Relaxed structures: AlBAs2

Biaxial strain was applied to AlBAs2 in the (001) plane. Positive strain is tensile. The atoms and the rest of the lattice relaxed, so that the only stress is the imposed one.

AlBAs2 (P-4m2), relaxed in HSE06 (our DFT code):
{"group": "P-4m2", "cell": {"a": 3.652, "c": 10.765}, "sites": [["Al", "2g", 0, 0.5, 0.3576], ["As", "1a", 0, 0, 0], ["As", "1d", 0, 0, 0.5], ["As", "2f", 0.5, 0.5, 0.2125], ["B", "2g", 0, 0.5, 0.8937]]}

AlBAs2 (P-4m2), relaxed in PBEsol+D3(BJ) (GPAW):
{"group": "P-4m2", "cell": {"a": 3.619, "c": 10.702}, "sites": [["Al", "2g", 0, 0.5, 0.357], ["As", "1a", 0, 0, 0], ["As", "1d", 0, 0, 0.5], ["As", "2f", 0.5, 0.5, 0.2111], ["B", "2g", 0, 0.5, 0.8943]]}

AlBAs2 (P-4m2), relaxed in r2SCAN+D3(BJ) (VASP):
{"group": "P-4m2", "cell": {"a": 3.646, "c": 10.721}, "sites": [["Al", "2g", 0, 0.5, 0.3581], ["As", "1a", 0, 0, 0], ["As", "1d", 0, 0, 0.5], ["As", "2f", 0.5, 0.5, 0.2135], ["B", "2g", 0, 0.5, 0.8933]]}

AlBAs2 (P-4m2), relaxed in optB88-vdW (CP2K):
{"group": "P-4m2", "cell": {"a": 3.706, "c": 10.84}, "sites": [["Al", "2g", 0, 0.5, 0.3583], ["As", "1a", 0, 0, 0], ["As", "1d", 0, 0, 0.5], ["As", "2f", 0.5, 0.5, 0.2145], ["B", "2g", 0, 0.5, 0.8929]]}

AlBAs2 (P-4m2), -1.5% biaxial strain in the (001) plane, relaxed in HSE06 (our DFT code):
{"group": "P-4m2", "cell": {"a": 3.598, "c": 10.868}, "sites": [["Al", "2g", 0, 0.5, 0.3575], ["As", "1a", 0, 0, 0], ["As", "1d", 0, 0, 0.5], ["As", "2f", 0.5, 0.5, 0.212], ["B", "2g", 0, 0.5, 0.8938]]}

AlBAs2 (P-4m2), -1.5% biaxial strain in the (001) plane, relaxed in PBEsol (our DFT code):
{"group": "P-4m2", "cell": {"a": 3.591, "c": 10.869}, "sites": [["Al", "2g", 0, 0.5, 0.3571], ["As", "1a", 0, 0, 0], ["As", "1d", 0, 0, 0.5], ["As", "2f", 0.5, 0.5, 0.2112], ["B", "2g", 0, 0.5, 0.8941]]}

AlBAs2 (P-4m2), -1.5% biaxial strain in the (001) plane, relaxed in r2SCAN (our DFT code):
{"group": "P-4m2", "cell": {"a": 3.607, "c": 10.864}, "sites": [["Al", "2g", 0, 0.5, 0.3579], ["As", "1a", 0, 0, 0], ["As", "1d", 0, 0, 0.5], ["As", "2f", 0.5, 0.5, 0.213], ["B", "2g", 0, 0.5, 0.8934]]}

AlBAs2 (P-4m2), -1.5% biaxial strain in the (001) plane, relaxed in PBEsol+D3(BJ) (GPAW):
{"group": "P-4m2", "cell": {"a": 3.565, "c": 10.816}, "sites": [["Al", "2g", 0, 0.5, 0.3569], ["As", "1a", 0, 0, 0], ["As", "1d", 0, 0, 0.5], ["As", "2f", 0.5, 0.5, 0.2108], ["B", "2g", 0, 0.5, 0.8943]]}

AlBAs2 (P-4m2), -1.5% biaxial strain in the (001) plane, relaxed in r2SCAN+D3(BJ) (VASP):
{"group": "P-4m2", "cell": {"a": 3.591, "c": 10.825}, "sites": [["Al", "2g", 0, 0.5, 0.3579], ["As", "1a", 0, 0, 0], ["As", "1d", 0, 0, 0.5], ["As", "2f", 0.5, 0.5, 0.213], ["B", "2g", 0, 0.5, 0.8934]]}

AlBAs2 (P-4m2), -1.5% biaxial strain in the (001) plane, relaxed in optB88-vdW (CP2K):
{"group": "P-4m2", "cell": {"a": 3.65, "c": 10.941}, "sites": [["Al", "2g", 0, 0.5, 0.3581], ["As", "1a", 0, 0, 0], ["As", "1d", 0, 0, 0.5], ["As", "2f", 0.5, 0.5, 0.214], ["B", "2g", 0, 0.5, 0.8931]]}

AlBAs2 (P-4m2), -0.75% biaxial strain in the (001) plane, relaxed in HSE06 (our DFT code):
{"group": "P-4m2", "cell": {"a": 3.625, "c": 10.817}, "sites": [["Al", "2g", 0, 0.5, 0.3575], ["As", "1a", 0, 0, 0], ["As", "1d", 0, 0, 0.5], ["As", "2f", 0.5, 0.5, 0.2122], ["B", "2g", 0, 0.5, 0.8937]]}

AlBAs2 (P-4m2), -0.75% biaxial strain in the (001) plane, relaxed in PBEsol (our DFT code):
{"group": "P-4m2", "cell": {"a": 3.619, "c": 10.814}, "sites": [["Al", "2g", 0, 0.5, 0.3572], ["As", "1a", 0, 0, 0], ["As", "1d", 0, 0, 0.5], ["As", "2f", 0.5, 0.5, 0.2114], ["B", "2g", 0, 0.5, 0.8941]]}

AlBAs2 (P-4m2), -0.75% biaxial strain in the (001) plane, relaxed in r2SCAN (our DFT code):
{"group": "P-4m2", "cell": {"a": 3.635, "c": 10.813}, "sites": [["Al", "2g", 0, 0.5, 0.358], ["As", "1a", 0, 0, 0], ["As", "1d", 0, 0, 0.5], ["As", "2f", 0.5, 0.5, 0.2133], ["B", "2g", 0, 0.5, 0.8933]]}

AlBAs2 (P-4m2), -0.75% biaxial strain in the (001) plane, relaxed in PBEsol+D3(BJ) (GPAW):
{"group": "P-4m2", "cell": {"a": 3.592, "c": 10.759}, "sites": [["Al", "2g", 0, 0.5, 0.3569], ["As", "1a", 0, 0, 0], ["As", "1d", 0, 0, 0.5], ["As", "2f", 0.5, 0.5, 0.211], ["B", "2g", 0, 0.5, 0.8943]]}

AlBAs2 (P-4m2), -0.75% biaxial strain in the (001) plane, relaxed in r2SCAN+D3(BJ) (VASP):
{"group": "P-4m2", "cell": {"a": 3.618, "c": 10.773}, "sites": [["Al", "2g", 0, 0.5, 0.358], ["As", "1a", 0, 0, 0], ["As", "1d", 0, 0, 0.5], ["As", "2f", 0.5, 0.5, 0.2132], ["B", "2g", 0, 0.5, 0.8934]]}

AlBAs2 (P-4m2), -0.75% biaxial strain in the (001) plane, relaxed in optB88-vdW (CP2K):
{"group": "P-4m2", "cell": {"a": 3.678, "c": 10.89}, "sites": [["Al", "2g", 0, 0.5, 0.3582], ["As", "1a", 0, 0, 0], ["As", "1d", 0, 0, 0.5], ["As", "2f", 0.5, 0.5, 0.2142], ["B", "2g", 0, 0.5, 0.893]]}

AlBAs2 (P-4m2), +0.75% biaxial strain in the (001) plane, relaxed in HSE06 (our DFT code):
{"group": "P-4m2", "cell": {"a": 3.68, "c": 10.713}, "sites": [["Al", "2g", 0, 0.5, 0.3577], ["As", "1a", 0, 0, 0], ["As", "1d", 0, 0, 0.5], ["As", "2f", 0.5, 0.5, 0.2127], ["B", "2g", 0, 0.5, 0.8937]]}

AlBAs2 (P-4m2), +0.75% biaxial strain in the (001) plane, relaxed in PBEsol (our DFT code):
{"group": "P-4m2", "cell": {"a": 3.673, "c": 10.703}, "sites": [["Al", "2g", 0, 0.5, 0.3573], ["As", "1a", 0, 0, 0], ["As", "1d", 0, 0, 0.5], ["As", "2f", 0.5, 0.5, 0.2117], ["B", "2g", 0, 0.5, 0.8941]]}

AlBAs2 (P-4m2), +0.75% biaxial strain in the (001) plane, relaxed in r2SCAN (our DFT code):
{"group": "P-4m2", "cell": {"a": 3.689, "c": 10.71}, "sites": [["Al", "2g", 0, 0.5, 0.3582], ["As", "1a", 0, 0, 0], ["As", "1d", 0, 0, 0.5], ["As", "2f", 0.5, 0.5, 0.2138], ["B", "2g", 0, 0.5, 0.8932]]}

AlBAs2 (P-4m2), +0.75% biaxial strain in the (001) plane, relaxed in PBEsol+D3(BJ) (GPAW):
{"group": "P-4m2", "cell": {"a": 3.646, "c": 10.645}, "sites": [["Al", "2g", 0, 0.5, 0.3571], ["As", "1a", 0, 0, 0], ["As", "1d", 0, 0, 0.5], ["As", "2f", 0.5, 0.5, 0.2113], ["B", "2g", 0, 0.5, 0.8942]]}

AlBAs2 (P-4m2), +0.75% biaxial strain in the (001) plane, relaxed in r2SCAN+D3(BJ) (VASP):
{"group": "P-4m2", "cell": {"a": 3.673, "c": 10.668}, "sites": [["Al", "2g", 0, 0.5, 0.3582], ["As", "1a", 0, 0, 0], ["As", "1d", 0, 0, 0.5], ["As", "2f", 0.5, 0.5, 0.2137], ["B", "2g", 0, 0.5, 0.8933]]}

AlBAs2 (P-4m2), +0.75% biaxial strain in the (001) plane, relaxed in optB88-vdW (CP2K):
{"group": "P-4m2", "cell": {"a": 3.734, "c": 10.788}, "sites": [["Al", "2g", 0, 0.5, 0.3583], ["As", "1a", 0, 0, 0], ["As", "1d", 0, 0, 0.5], ["As", "2f", 0.5, 0.5, 0.2147], ["B", "2g", 0, 0.5, 0.8929]]}

AlBAs2 (P-4m2), +1.5% biaxial strain in the (001) plane, relaxed in HSE06 (our DFT code):
{"group": "P-4m2", "cell": {"a": 3.707, "c": 10.66}, "sites": [["Al", "2g", 0, 0.5, 0.3578], ["As", "1a", 0, 0, 0], ["As", "1d", 0, 0, 0.5], ["As", "2f", 0.5, 0.5, 0.2129], ["B", "2g", 0, 0.5, 0.8936]]}

AlBAs2 (P-4m2), +1.5% biaxial strain in the (001) plane, relaxed in PBEsol (our DFT code):
{"group": "P-4m2", "cell": {"a": 3.701, "c": 10.646}, "sites": [["Al", "2g", 0, 0.5, 0.3573], ["As", "1a", 0, 0, 0], ["As", "1d", 0, 0, 0.5], ["As", "2f", 0.5, 0.5, 0.2119], ["B", "2g", 0, 0.5, 0.894]]}

AlBAs2 (P-4m2), +1.5% biaxial strain in the (001) plane, relaxed in r2SCAN (our DFT code):
{"group": "P-4m2", "cell": {"a": 3.717, "c": 10.657}, "sites": [["Al", "2g", 0, 0.5, 0.3583], ["As", "1a", 0, 0, 0], ["As", "1d", 0, 0, 0.5], ["As", "2f", 0.5, 0.5, 0.214], ["B", "2g", 0, 0.5, 0.8932]]}

AlBAs2 (P-4m2), +1.5% biaxial strain in the (001) plane, relaxed in PBEsol+D3(BJ) (GPAW):
{"group": "P-4m2", "cell": {"a": 3.673, "c": 10.586}, "sites": [["Al", "2g", 0, 0.5, 0.3571], ["As", "1a", 0, 0, 0], ["As", "1d", 0, 0, 0.5], ["As", "2f", 0.5, 0.5, 0.2115], ["B", "2g", 0, 0.5, 0.8942]]}

AlBAs2 (P-4m2), +1.5% biaxial strain in the (001) plane, relaxed in r2SCAN+D3(BJ) (VASP):
{"group": "P-4m2", "cell": {"a": 3.7, "c": 10.616}, "sites": [["Al", "2g", 0, 0.5, 0.3582], ["As", "1a", 0, 0, 0], ["As", "1d", 0, 0, 0.5], ["As", "2f", 0.5, 0.5, 0.214], ["B", "2g", 0, 0.5, 0.8932]]}

AlBAs2 (P-4m2), +1.5% biaxial strain in the (001) plane, relaxed in optB88-vdW (CP2K):
{"group": "P-4m2", "cell": {"a": 3.762, "c": 10.737}, "sites": [["Al", "2g", 0, 0.5, 0.3584], ["As", "1a", 0, 0, 0], ["As", "1d", 0, 0, 0.5], ["As", "2f", 0.5, 0.5, 0.215], ["B", "2g", 0, 0.5, 0.8928]]}

AlBAs2 (P-4m2), +1.5% biaxial strain in the (001) plane, other dimensions held, relaxed in HSE06 (our DFT code):
{"group": "P-4m2", "cell": {"a": 3.707, "c": 10.765}, "sites": [["Al", "2g", 0, 0.5, 0.3578], ["As", "1a", 0, 0, 0], ["As", "1d", 0, 0, 0.5], ["As", "2f", 0.5, 0.5, 0.213], ["B", "2g", 0, 0.5, 0.8935]]}

AlBAs2 (P-4m2), +1.5% biaxial strain in the (001) plane, other dimensions held, relaxed in PBEsol (our DFT code):
{"group": "P-4m2", "cell": {"a": 3.701, "c": 10.759}, "sites": [["Al", "2g", 0, 0.5, 0.3574], ["As", "1a", 0, 0, 0], ["As", "1d", 0, 0, 0.5], ["As", "2f", 0.5, 0.5, 0.212], ["B", "2g", 0, 0.5, 0.894]]}

AlBAs2 (P-4m2), +1.5% biaxial strain in the (001) plane, other dimensions held, relaxed in r2SCAN (our DFT code):
{"group": "P-4m2", "cell": {"a": 3.717, "c": 10.762}, "sites": [["Al", "2g", 0, 0.5, 0.3583], ["As", "1a", 0, 0, 0], ["As", "1d", 0, 0, 0.5], ["As", "2f", 0.5, 0.5, 0.2141], ["B", "2g", 0, 0.5, 0.8931]]}

AlBAs2 (P-4m2), +1.5% biaxial strain in the (001) plane, other dimensions held, relaxed in PBEsol+D3(BJ) (GPAW):
{"group": "P-4m2", "cell": {"a": 3.673, "c": 10.703}, "sites": [["Al", "2g", 0, 0.5, 0.3572], ["As", "1a", 0, 0, 0], ["As", "1d", 0, 0, 0.5], ["As", "2f", 0.5, 0.5, 0.2116], ["B", "2g", 0, 0.5, 0.8941]]}

AlBAs2 (P-4m2), +1.5% biaxial strain in the (001) plane, other dimensions held, relaxed in r2SCAN+D3(BJ) (VASP):
{"group": "P-4m2", "cell": {"a": 3.7, "c": 10.721}, "sites": [["Al", "2g", 0, 0.5, 0.3583], ["As", "1a", 0, 0, 0], ["As", "1d", 0, 0, 0.5], ["As", "2f", 0.5, 0.5, 0.2141], ["B", "2g", 0, 0.5, 0.8931]]}

AlBAs2 (P-4m2), +1.5% biaxial strain in the (001) plane, other dimensions held, relaxed in optB88-vdW (CP2K):
{"group": "P-4m2", "cell": {"a": 3.762, "c": 10.84}, "sites": [["Al", "2g", 0, 0.5, 0.3585], ["As", "1a", 0, 0, 0], ["As", "1d", 0, 0, 0.5], ["As", "2f", 0.5, 0.5, 0.215], ["B", "2g", 0, 0.5, 0.8928]]}
